Relaxed structures: TiW6

Biaxial strain was applied to TiW6 in the (001) plane. Positive strain is tensile. Indices refer to the conventional cell of the ordered crystal (Fmmm). On the cubic axes of the simpler crystal in which Ti and W aren't told apart, (001) is of the type {110}. The atoms and the rest of the lattice relaxed, so that the only stress is the imposed one.

TiW6 (Fmmm), relaxed in PBEsol (VASP):
{"group": "Fmmm", "cell": {"a": 3.149, "b": 4.474, "c": 31.187}, "sites": [["Ti", "4a", 0, 0, 0], ["W", "8i", 0, 0, 0.1427], ["W", "8i", 0, 0, 0.2858], ["W", "8i", 0, 0, 0.4283]]}

TiW6 (Fmmm), -1.2% biaxial strain in the (001) plane, relaxed in PBEsol (VASP):
{"group": "Fmmm", "cell": {"a": 3.111, "b": 4.42, "c": 31.518}, "sites": [["Ti", "4a", 0, 0, 0], ["W", "8i", 0, 0, 0.1428], ["W", "8i", 0, 0, 0.2857], ["W", "8i", 0, 0, 0.4283]]}

TiW6 (Fmmm), +1.2% biaxial strain in the (001) plane, relaxed in PBEsol (VASP):
{"group": "Fmmm", "cell": {"a": 3.187, "b": 4.528, "c": 30.875}, "sites": [["Ti", "4a", 0, 0, 0], ["W", "8i", 0, 0, 0.1427], ["W", "8i", 0, 0, 0.2858], ["W", "8i", 0, 0, 0.4282]]}

TiW6 (Fmmm), +2.4% biaxial strain in the (001) plane, relaxed in PBEsol (VASP):
{"group": "Fmmm", "cell": {"a": 3.224, "b": 4.581, "c": 30.555}, "sites": [["Ti", "4a", 0, 0, 0], ["W", "8i", 0, 0, 0.1427], ["W", "8i", 0, 0, 0.2859], ["W", "8i", 0, 0, 0.4282]]}

TiW6 (Fmmm), +2.4% biaxial strain in the (001) plane, other dimensions held, relaxed in PBEsol (VASP):
{"group": "Fmmm", "cell": {"a": 3.224, "b": 4.581, "c": 31.187}, "sites": [["Ti", "4a", 0, 0, 0], ["W", "8i", 0, 0, 0.143], ["W", "8i", 0, 0, 0.2857], ["W", "8i", 0, 0, 0.4276]]}
